Relaxed structures: La2NiAgZn

Films of La2NiAgZn with (001) faces were cut to different thicknesses. Each has the bulk's composition, and bare surfaces. Indices refer to the conventional cell of the ordered crystal (P21/m). The in-plane lattice was held at the bulk's, and all atoms relaxed.

The (001) surface of La2NiAgZn (P21/m), 6.9 Å film, relaxed in r2SCAN:
10
Lattice="7.3754 0 0 0 4.5482 0 0 0 17.8474" pbc="T T F"
Ag 0.744 1.137 6.548
La 4.61 1.137 6.599
Zn 2.179 3.411 6.87
Ni 4.146 3.411 8.307
La 6.821 3.411 8.601
La 2.343 1.137 9.246
Ni 5.018 1.137 9.54
Zn 6.985 1.137 10.977
La 4.554 3.411 11.248
Ag 1.046 3.411 11.3

The (001) surface of La2NiAgZn (P21/m), 6.9 Å film, relaxed in PBEsol:
10
Lattice="7.2698 0 0 0 4.4765 0 0 0 17.8474" pbc="T T F"
Ag 0.675 1.119 6.562
La 4.512 1.119 6.621
Zn 2.118 3.357 6.863
Ni 4.07 3.357 8.341
La 6.748 3.357 8.612
La 2.286 1.119 9.236
Ni 4.963 1.119 9.507
Zn 6.915 1.119 10.984
La 4.521 3.357 11.226
Ag 1.089 3.357 11.286

The (001) surface of La2NiAgZn (P21/m), 6.9 Å film, relaxed in r2SCAN+rVV10:
10
Lattice="7.2981 0 0 0 4.5296 0 0 0 17.8474" pbc="T T F"
Ag 0.727 1.132 6.538
La 4.532 1.132 6.576
Zn 2.139 3.397 6.859
Ni 4.084 3.397 8.319
La 6.747 3.397 8.585
La 2.322 1.132 9.263
Ni 4.984 1.132 9.528
Zn 6.93 1.132 10.988
Ag 1.044 3.397 11.309
La 4.536 3.397 11.272

The (001) surface of La2NiAgZn (P21/m), 13.8 Å film, relaxed in r2SCAN:
20
Lattice="7.3754 0 0 0 4.5482 0 0 0 24.7537" pbc="T T F"
La 4.674 1.137 6.443
Ag 0.855 1.137 6.563
Zn 2.237 3.411 6.822
Ni 4.229 3.411 8.16
La 6.914 3.411 8.6
Ni 5.192 1.137 9.216
La 2.527 1.137 9.272
Zn 6.931 1.137 11.057
La 4.686 3.411 11.291
Ag 1.094 3.411 11.373
Ag 5.277 1.137 13.38
La 1.685 1.137 13.463
Zn 6.816 3.411 13.697
Ni 1.179 3.411 15.538
La 3.845 3.411 15.481
La 6.833 1.137 16.154
Ni 2.142 1.137 16.593
Zn 4.135 1.137 17.931
Ag 5.516 3.411 18.191
La 1.698 3.411 18.311

The (001) surface of La2NiAgZn (P21/m), 13.8 Å film, relaxed in PBEsol:
20
Lattice="7.2698 0 0 0 4.4765 0 0 0 24.7537" pbc="T T F"
La 4.575 1.119 6.539
Ag 0.741 1.119 6.629
Zn 2.151 3.357 6.872
Ni 4.13 3.357 8.251
La 6.807 3.357 8.677
La 2.404 1.119 9.288
Ni 5.084 1.119 9.277
Zn 6.815 1.119 11.119
La 4.553 3.357 11.293
Ag 1.094 3.357 11.391
Ag 5.186 1.119 13.363
La 1.727 1.119 13.46
Zn 6.735 3.357 13.635
Ni 1.197 3.357 15.476
La 3.876 3.357 15.466
La 6.743 1.119 16.077
Ni 2.15 1.119 16.502
Zn 4.129 1.119 17.882
Ag 5.539 3.357 18.125
La 1.705 3.357 18.214

The (001) surface of La2NiAgZn (P21/m), 13.8 Å film, relaxed in r2SCAN+rVV10:
20
Lattice="7.2981 0 0 0 4.5296 0 0 0 24.7537" pbc="T T F"
La 4.631 1.132 6.457
Ag 0.829 1.132 6.581
Zn 2.204 3.397 6.826
Ni 4.178 3.397 8.182
La 6.856 3.397 8.629
Ni 5.143 1.132 9.232
La 2.489 1.132 9.287
Zn 6.86 1.132 11.082
La 4.618 3.397 11.288
Ag 1.092 3.397 11.39
Ag 5.213 1.132 13.363
La 1.686 1.132 13.465
Zn 6.743 3.397 13.672
Ni 1.162 3.397 15.522
La 3.816 3.397 15.467
La 6.747 1.132 16.125
Ni 2.126 1.132 16.571
Zn 4.101 1.132 17.927
Ag 5.475 3.397 18.173
La 1.673 3.397 18.297

The (001) surface of La2NiAgZn (P21/m), 20.7 Å film, relaxed in r2SCAN:
30
Lattice="7.3754 0 0 0 4.5482 0 0 0 31.6599" pbc="T T F"
La 4.73 1.137 6.376
Ag 0.909 1.137 6.499
Zn 2.29 3.411 6.757
Ni 4.286 3.411 8.09
La 6.968 3.411 8.53
La 2.584 1.137 9.207
Ni 5.248 1.137 9.159
Zn 6.99 1.137 11.001
La 4.751 3.411 11.238
Ag 1.144 3.411 11.306
La 1.812 1.137 13.4
Ag 5.369 1.137 13.354
Zn 6.878 3.411 13.649
Ni 1.311 3.411 15.34
La 4.014 3.411 15.531
La 6.94 1.137 16.128
Ni 2.267 1.137 16.32
Zn 4.076 1.137 18.011
La 1.766 3.411 18.26
Ag 5.584 3.411 18.306
Ag 2.434 1.137 20.353
La 6.203 1.137 20.422
Zn 3.963 3.411 20.659
La 0.994 3.411 22.453
Ni 5.706 3.411 22.501
La 3.986 1.137 23.13
Ni 6.668 1.137 23.57
Zn 1.288 1.137 24.903
Ag 2.669 3.411 25.161
La 6.223 3.411 25.284

The (001) surface of La2NiAgZn (P21/m), 20.7 Å film, relaxed in PBEsol:
30
Lattice="7.2698 0 0 0 4.4765 0 0 0 31.6599" pbc="T T F"
La 4.571 1.119 6.538
Ag 0.732 1.119 6.626
Zn 2.144 3.357 6.868
Ni 4.124 3.357 8.245
La 6.799 3.357 8.671
La 2.399 1.119 9.282
Ni 5.077 1.119 9.285
Zn 6.816 1.119 11.124
La 4.562 3.357 11.303
Ag 1.094 3.357 11.381
La 1.793 1.119 13.447
Ag 5.23 1.119 13.397
Zn 6.751 3.357 13.643
Ni 1.278 3.357 15.35
La 3.986 3.357 15.553
La 6.81 1.119 16.107
Ni 2.249 1.119 16.31
Zn 4.046 1.119 18.017
La 1.733 3.357 18.213
Ag 5.566 3.357 18.262
Ag 2.432 1.119 20.279
La 6.235 1.119 20.357
Zn 3.981 3.357 20.536
La 1.128 3.357 22.378
Ni 5.719 3.357 22.375
La 3.998 1.119 22.989
Ni 6.672 1.119 23.415
Zn 1.383 1.119 24.792
Ag 2.795 3.357 25.034
La 6.226 3.357 25.122

The (001) surface of La2NiAgZn (P21/m), 20.7 Å film, relaxed in r2SCAN+rVV10:
30
Lattice="7.2981 0 0 0 4.5296 0 0 0 31.6599" pbc="T T F"
La 4.691 1.132 6.416
Ag 0.881 1.132 6.537
Zn 2.257 3.397 6.782
Ni 4.233 3.397 8.136
La 6.908 3.397 8.586
La 2.54 1.132 9.237
Ni 5.195 1.132 9.202
Zn 6.915 1.132 11.053
Ag 1.143 3.397 11.347
La 4.674 3.397 11.256
La 1.817 1.132 13.422
Ag 5.303 1.132 13.358
Zn 6.804 3.397 13.638
Ni 1.293 3.397 15.34
La 3.991 3.397 15.547
La 6.848 1.132 16.113
Ni 2.247 1.132 16.32
Zn 4.035 1.132 18.022
La 1.724 3.397 18.238
Ag 5.536 3.397 18.302
Ag 2.398 1.132 20.313
La 6.165 1.132 20.404
Zn 3.924 3.397 20.607
La 1 3.397 22.423
Ni 5.643 3.397 22.458
La 3.931 1.132 23.074
Ni 6.606 1.132 23.524
Zn 1.284 1.132 24.878
Ag 2.66 3.397 25.123
La 6.148 3.397 25.244
